Relaxed structures: YScN2

In YScN2, every Y atom was replaced by La or Lu. Each began in the structure of YScN2, and the atoms and the lattice relaxed within its symmetry.

YScN2 (Cmmm), relaxed in HSE06:
{"group": "Cmmm", "cell": {"a": 4.713, "b": 14.029, "c": 4.713}, "sites": [["N", "2a", 0, 0, 0], ["N", "2c", 0, 0.5, 0.5], ["N", "4i", 0, 0.3265, 0], ["N", "4j", 0, 0.1601, 0.5], ["Sc", "2d", 0, 0, 0.5], ["Sc", "4i", 0, 0.1667, 0], ["Y", "2b", 0, 0.5, 0], ["Y", "4j", 0, 0.3328, 0.5]]}

LaScN2 (Cmmm), unstable to distortion according to a learned potential, relaxed in r2SCAN:
{"group": "Cmmm", "cell": {"a": 4.956, "b": 14.718, "c": 4.978}, "sites": [["La", "2b", 0, 0.5, 0], ["La", "4j", 0, 0.3319, 0.5], ["N", "2a", 0, 0, 0], ["N", "2c", 0, 0.5, 0.5], ["N", "4i", 0, 0.3148, 0], ["N", "4j", 0, 0.1496, 0.5], ["Sc", "2d", 0, 0, 0.5], ["Sc", "4i", 0, 0.1677, 0]]}

LaScN2 (Cmmm), unstable to distortion according to a learned potential, relaxed in PBEsol:
{"group": "Cmmm", "cell": {"a": 4.906, "b": 14.613, "c": 4.926}, "sites": [["La", "2b", 0, 0.5, 0], ["La", "4j", 0, 0.3314, 0.5], ["N", "2a", 0, 0, 0], ["N", "2c", 0, 0.5, 0.5], ["N", "4i", 0, 0.3152, 0], ["N", "4j", 0, 0.1497, 0.5], ["Sc", "2d", 0, 0, 0.5], ["Sc", "4i", 0, 0.1672, 0]]}

LaScN2 (Cmmm), unstable to distortion according to a learned potential, relaxed in HSE06:
{"group": "Cmmm", "cell": {"a": 4.954, "b": 14.642, "c": 4.971}, "sites": [["La", "2b", 0, 0.5, 0], ["La", "4j", 0, 0.3319, 0.5], ["N", "2a", 0, 0, 0], ["N", "2c", 0, 0.5, 0.5], ["N", "4i", 0, 0.3151, 0], ["N", "4j", 0, 0.1499, 0.5], ["Sc", "2d", 0, 0, 0.5], ["Sc", "4i", 0, 0.1676, 0]]}

LuScN2 (Cmmm), relaxed in PBEsol:
{"group": "Cmmm", "cell": {"a": 4.592, "b": 13.746, "c": 4.594}, "sites": [["Lu", "2b", 0, 0.5, 0], ["Lu", "4j", 0, 0.333, 0.5], ["N", "2a", 0, 0, 0], ["N", "2c", 0, 0.5, 0.5], ["N", "4i", 0, 0.33, 0], ["N", "4j", 0, 0.1634, 0.5], ["Sc", "2d", 0, 0, 0.5], ["Sc", "4i", 0, 0.1666, 0]]}

LuScN2 (Cmmm), relaxed in HSE06:
{"group": "Cmmm", "cell": {"a": 4.636, "b": 13.853, "c": 4.636}, "sites": [["Lu", "2b", 0, 0.5, 0], ["Lu", "4j", 0, 0.333, 0.5], ["N", "2a", 0, 0, 0], ["N", "2c", 0, 0.5, 0.5], ["N", "4i", 0, 0.329, 0], ["N", "4j", 0, 0.1624, 0.5], ["Sc", "2d", 0, 0, 0.5], ["Sc", "4i", 0, 0.1667, 0]]}

LaScN2 (Cmmm), held on the lattice of YScN2, relaxed in r2SCAN:
{"group": "Cmmm", "cell": {"a": 4.724, "b": 14.072, "c": 4.724}, "sites": [["La", "2b", 0, 0.5, 0], ["La", "4j", 0, 0.3291, 0.5], ["N", "2a", 0, 0, 0], ["N", "2c", 0, 0.5, 0.5], ["N", "4i", 0, 0.3142, 0], ["N", "4j", 0, 0.1479, 0.5], ["Sc", "2d", 0, 0, 0.5], ["Sc", "4i", 0, 0.164, 0]]}

LaScN2 (Cmmm), held on the lattice of YScN2, relaxed in PBEsol:
{"group": "Cmmm", "cell": {"a": 4.687, "b": 13.971, "c": 4.688}, "sites": [["La", "2b", 0, 0.5, 0], ["La", "4j", 0, 0.3287, 0.5], ["N", "2a", 0, 0, 0], ["N", "2c", 0, 0.5, 0.5], ["N", "4i", 0, 0.3146, 0], ["N", "4j", 0, 0.1481, 0.5], ["Sc", "2d", 0, 0, 0.5], ["Sc", "4i", 0, 0.1637, 0]]}

LaScN2 (Cmmm), held on the lattice of YScN2, relaxed in HSE06:
{"group": "Cmmm", "cell": {"a": 4.713, "b": 14.03, "c": 4.713}, "sites": [["La", "2b", 0, 0.5, 0], ["La", "4j", 0, 0.3294, 0.5], ["N", "2a", 0, 0, 0], ["N", "2c", 0, 0.5, 0.5], ["N", "4i", 0, 0.3141, 0], ["N", "4j", 0, 0.148, 0.5], ["Sc", "2d", 0, 0, 0.5], ["Sc", "4i", 0, 0.164, 0]]}
